Relaxed structures: HfZr2Zn3

One point defect at a time was put into HfZr2Zn3: Zr vacancy; Zr-on-Hf antisite; O interstitial. The perfect cell has 24 atoms. Its lattice was held, and the atoms relaxed.

A neutral Zr vacancy in HfZr2Zn3 (P4/mmm), 24-atom cell, relaxed in r2SCAN:
{"group": "I4mm", "cell": {"a": 6.61, "c": 19.885}, "sites": [["Hf", "2a", 0, 0, 0.5046], ["Hf", "2a", 0, 0, 0.9985], ["Hf", "4b", 0, 0.5, 0.0027], ["Zn", "8c", 0.2335, 0.2335, 0.0853], ["Zn", "8c", 0.234, 0.234, 0.2452], ["Zn", "8c", 0.2481, 0.2481, 0.4193], ["Zr", "2a", 0, 0, 0.3335], ["Zr", "2a", 0, 0, 0.666], ["Zr", "2a", 0, 0, 0.8299], ["Zr", "4b", 0, 0.5, 0.1663], ["Zr", "4b", 0, 0.5, 0.3318]]}

A neutral Zr vacancy in HfZr2Zn3 (P4/mmm), 24-atom cell, relaxed in PBEsol:
{"group": "I4mm", "cell": {"a": 6.555, "c": 19.719}, "sites": [["Hf", "2a", 0, 0, 0.5067], ["Hf", "2a", 0, 0, 0.9966], ["Hf", "4b", 0, 0.5, 0.003], ["Zn", "8c", 0.2271, 0.2271, 0.0874], ["Zn", "8c", 0.228, 0.228, 0.2435], ["Zn", "8c", 0.2475, 0.2475, 0.419], ["Zr", "2a", 0, 0, 0.3348], ["Zr", "2a", 0, 0, 0.6661], ["Zr", "2a", 0, 0, 0.828], ["Zr", "4b", 0, 0.5, 0.1664], ["Zr", "4b", 0, 0.5, 0.3316]]}

A neutral Zr-on-Hf antisite in HfZr2Zn3 (P4/mmm), 24-atom cell, relaxed in r2SCAN:
{"group": "I4/mmm", "cell": {"a": 6.61, "c": 19.885}, "sites": [["Hf", "2b", 0, 0, 0.5], ["Hf", "4c", 0, 0.5, 0], ["Zn", "8f", 0.25, 0.25, 0.25], ["Zn", "16m", 0.2476, 0.2476, 0.4187], ["Zr", "2a", 0, 0, 0], ["Zr", "4e", 0, 0, 0.1657], ["Zr", "4e", 0, 0, 0.3329], ["Zr", "8g", 0, 0.5, 0.1659]]}

A neutral Zr-on-Hf antisite in HfZr2Zn3 (P4/mmm), 24-atom cell, relaxed in PBEsol:
{"group": "I4/mmm", "cell": {"a": 6.555, "c": 19.719}, "sites": [["Hf", "2b", 0, 0, 0.5], ["Hf", "4c", 0, 0.5, 0], ["Zn", "8f", 0.25, 0.25, 0.25], ["Zn", "16m", 0.2479, 0.2479, 0.4184], ["Zr", "2a", 0, 0, 0], ["Zr", "4e", 0, 0, 0.1658], ["Zr", "4e", 0, 0, 0.3329], ["Zr", "8g", 0, 0.5, 0.166]]}

A neutral O interstitial in HfZr2Zn3 (P4/mmm), 24-atom cell, relaxed in r2SCAN:
{"group": "I4mm", "cell": {"a": 6.61, "c": 19.885}, "sites": [["Hf", "8c", 0.2423, 0.2423, 0.7492], ["O", "2a", 0, 0, 0.4159], ["Zn", "2a", 0, 0, 0.1733], ["Zn", "2a", 0, 0, 0.3127], ["Zn", "2a", 0, 0, 0.519], ["Zn", "2a", 0, 0, 0.6639], ["Zn", "2a", 0, 0, 0.8389], ["Zn", "2a", 0, 0, 0.9921], ["Zn", "4b", 0, 0.5, 0.0002], ["Zn", "4b", 0, 0.5, 0.1693], ["Zn", "4b", 0, 0.5, 0.3305], ["Zr", "8c", 0.2401, 0.2401, 0.4159], ["Zr", "8c", 0.2424, 0.2424, 0.0848]]}

A neutral O interstitial in HfZr2Zn3 (P4/mmm), 24-atom cell, relaxed in PBEsol:
{"group": "I4mm", "cell": {"a": 6.555, "c": 19.719}, "sites": [["Hf", "8c", 0.2412, 0.2412, 0.7492], ["O", "2a", 0, 0, 0.4161], ["Zn", "2a", 0, 0, 0.1736], ["Zn", "2a", 0, 0, 0.312], ["Zn", "2a", 0, 0, 0.5201], ["Zn", "2a", 0, 0, 0.6628], ["Zn", "2a", 0, 0, 0.8399], ["Zn", "2a", 0, 0, 0.9914], ["Zn", "4b", 0, 0.5, 0.0001], ["Zn", "4b", 0, 0.5, 0.1689], ["Zn", "4b", 0, 0.5, 0.3309], ["Zr", "8c", 0.2393, 0.2393, 0.4161], ["Zr", "8c", 0.2412, 0.2412, 0.0847]]}
